Computed properties of Zn7PbSe7Te (P3m1)

Zn7PbSe7Te was modelled from Cd7HgSe7Te (P3m1; itself made from CdSe by substitution) by replacing Cd by Zn, then replacing Hg by Pb.

The geometry is from HSE06 (VASP, 450 eV cutoff) under symmetry constraints. Values from r2SCAN (VASP) follow a separate relaxation.

Computing times, on virtual CPUs of a shared Intel Xeon server
Method | k-points | One run
HSE06 (VASP) | 4×4×1 | not given
r2SCAN (VASP) | 8×8×1 | not given
GLLB-SC (GPAW) | 8×8×1 | 3 min on 2 CPUs
OFR2 (VASP) | 8×8×1 | not given
revPBE0 (VASP) | 4×4×1 | not given
One run is the wall time to compute the 16-atom cell from scratch, at fixed geometry with those k-points, plus any analysis of its bands, orbitals and charges, which differs between methods. Semilocal runs correct the energies, forces and stresses of HSE06 (VASP) for a coarse k-mesh, and a single run's time leaves them out.

A machine-learned potential finds that this structure, once disturbed, distorts and gains at least 20 meV per atom. Spin-orbit coupling is left out of the properties listed below, though the crystal holds Pb and Te. The HSE06 k-mesh is coarse, which can put its gap about 0.05 eV off.

The crystal is trigonal (P3m1). Its primitive cell in POSCAR format:
Zn7PbSe7Te
1.0
0 2.0484 -3.548
0 2.0484 3.548
28.051 0 0
Se Zn Te Pb
7 7 1 1
Direct
0.6667 0.3333 0.1966
0.3333 0.6667 0.081
0.6667 0.3333 0.4837
0.3333 0.6667 0.366
0.6667 0.3333 0.7164
0.3333 0.6667 0.6
0.6667 0.3333 0.9645
0.6667 0.3333 0.1074
0.6667 0.3333 0.3947
0.3333 0.6667 0.5106
0.6667 0.3333 0.6271
0.3333 0.6667 0.7436
0.6667 0.3333 0.8759
0.3333 0.6667 0.9917
0.3333 0.6667 0.8393
0.3333 0.6667 0.2532

Property | Method and value
Band gap (eV) | HSE06 gives 1.00, r2SCAN gives 0.50
Formation energy (eV/atom) | HSE06 gives −0.741, r2SCAN gives −0.724
Volume per atom (Å³) | HSE06 gives 25.48, r2SCAN gives 25.07
Harmonic-mean electron mass (m_e) | r2SCAN gives 0.917

In HSE06 the gap is indirect; the valence edge is mainly Te p. revPBE0 typically makes a semiconductor's gap 0.6 eV too wide. The hybrid revPBE0 in the program VASP disagrees on the band gap, giving 1.77 eV. PBEsol in the program VASP disagrees on the band gap, giving 0.22 eV.

At 0 K, the machine-learned potential PET-OMAD-S finds a vibration that is very soft or unstable.